Relaxed structures: La2Pd2O5

Shear strain was applied to La2Pd2O5 between [001] and [110]. The strain is the decrease of the right angle between them, in hundredths of a radian. Only the atoms relaxed in the strained cells.

La2Pd2O5 (P42/m), relaxed in r2SCAN:
{"group": "P4_2/m", "cell": {"a": 6.71, "c": 5.625}, "sites": [["La", "4j", 0.1078, 0.2632, 0], ["O", "2e", 0, 0, 0.25], ["O", "8k", 0.2018, 0.5944, 0.2423], ["Pd", "4j", 0.3102, 0.4052, 0.5]]}

La2Pd2O5 (P42/m), +1.5% shear strain between [001] and [110], relaxed in r2SCAN:
{"group": "P-1", "cell": {"a": 5.625, "b": 6.711, "c": 6.711, "alpha": 90.0, "beta": 89.39, "gamma": 89.39}, "sites": [["La", "2i", 0.0011, 0.8922, 0.7368], ["La", "2i", 0.4977, 0.2632, 0.8921], ["O", "2i", 0.2412, 0.797, 0.4054], ["O", "2i", 0.2434, 0.2005, 0.5941], ["O", "2i", 0.25, 0.9994, 0.9987], ["O", "2i", 0.2563, 0.5927, 0.7982], ["O", "2i", 0.2591, 0.4039, 0.2019], ["Pd", "2i", 0.0002, 0.5949, 0.3102], ["Pd", "2i", 0.4993, 0.6898, 0.5948]]}

La2Pd2O5 (P42/m), +1.5% shear strain between [001] and [110], relaxed in PBEsol:
{"group": "P-1", "cell": {"a": 5.575, "b": 6.652, "c": 6.652, "alpha": 90.0, "beta": 89.39, "gamma": 89.39}, "sites": [["La", "2i", 0.001, 0.8923, 0.7365], ["La", "2i", 0.4978, 0.2635, 0.8922], ["O", "2i", 0.2413, 0.7984, 0.4061], ["O", "2i", 0.2436, 0.1992, 0.5934], ["O", "2i", 0.25, 0.9994, 0.9986], ["O", "2i", 0.256, 0.592, 0.7996], ["O", "2i", 0.2591, 0.4047, 0.2006], ["Pd", "2i", 0.0002, 0.5952, 0.3108], ["Pd", "2i", 0.4991, 0.6892, 0.5951]]}

La2Pd2O5 (P42/m), +3% shear strain between [001] and [110], relaxed in r2SCAN:
{"group": "P-1", "cell": {"a": 5.626, "b": 6.711, "c": 6.711, "alpha": 89.99, "beta": 88.78, "gamma": 88.78}, "sites": [["La", "2i", 0.0022, 0.8923, 0.7369], ["La", "2i", 0.4953, 0.2631, 0.8919], ["O", "2i", 0.2401, 0.7959, 0.4051], ["O", "2i", 0.2445, 0.1992, 0.5939], ["O", "2i", 0.2501, 0.9988, 0.9974], ["O", "2i", 0.2548, 0.591, 0.7981], ["O", "2i", 0.2605, 0.4022, 0.2021], ["Pd", "2i", 0.0005, 0.5949, 0.3103], ["Pd", "2i", 0.4985, 0.6898, 0.5948]]}

La2Pd2O5 (P42/m), +3% shear strain between [001] and [110], relaxed in PBEsol:
{"group": "P-1", "cell": {"a": 5.575, "b": 6.652, "c": 6.652, "alpha": 89.99, "beta": 88.78, "gamma": 88.78}, "sites": [["La", "2i", 0.0021, 0.8925, 0.7366], ["La", "2i", 0.4955, 0.2634, 0.8921], ["O", "2i", 0.2401, 0.7972, 0.4058], ["O", "2i", 0.2448, 0.1979, 0.5931], ["O", "2i", 0.2501, 0.9988, 0.9972], ["O", "2i", 0.2544, 0.5904, 0.7995], ["O", "2i", 0.2605, 0.4031, 0.2009], ["Pd", "2i", 0.0005, 0.5952, 0.311], ["Pd", "2i", 0.4982, 0.6892, 0.5951]]}

La2Pd2O5 (P42/m), +4.5% shear strain between [001] and [110], relaxed in r2SCAN:
{"group": "P-1", "cell": {"a": 5.627, "b": 6.712, "c": 6.712, "alpha": 89.99, "beta": 88.18, "gamma": 88.18}, "sites": [["La", "2i", 0.0033, 0.8925, 0.7369], ["La", "2i", 0.4929, 0.263, 0.8917], ["O", "2i", 0.2391, 0.7948, 0.4049], ["O", "2i", 0.2457, 0.1978, 0.5935], ["O", "2i", 0.2502, 0.9982, 0.9961], ["O", "2i", 0.2532, 0.5893, 0.7978], ["O", "2i", 0.2619, 0.4005, 0.2024], ["Pd", "2i", 0.0008, 0.595, 0.3105], ["Pd", "2i", 0.4978, 0.6898, 0.5946]]}

La2Pd2O5 (P42/m), +4.5% shear strain between [001] and [110], relaxed in PBEsol:
{"group": "P-1", "cell": {"a": 5.576, "b": 6.653, "c": 6.653, "alpha": 89.99, "beta": 88.18, "gamma": 88.18}, "sites": [["La", "2i", 0.0031, 0.8926, 0.7366], ["La", "2i", 0.4932, 0.2633, 0.8917], ["O", "2i", 0.239, 0.7962, 0.4056], ["O", "2i", 0.2461, 0.1965, 0.5927], ["O", "2i", 0.2503, 0.9982, 0.9959], ["O", "2i", 0.2528, 0.5888, 0.7992], ["O", "2i", 0.262, 0.4015, 0.2012], ["Pd", "2i", 0.0007, 0.5953, 0.3112], ["Pd", "2i", 0.4974, 0.6892, 0.595]]}
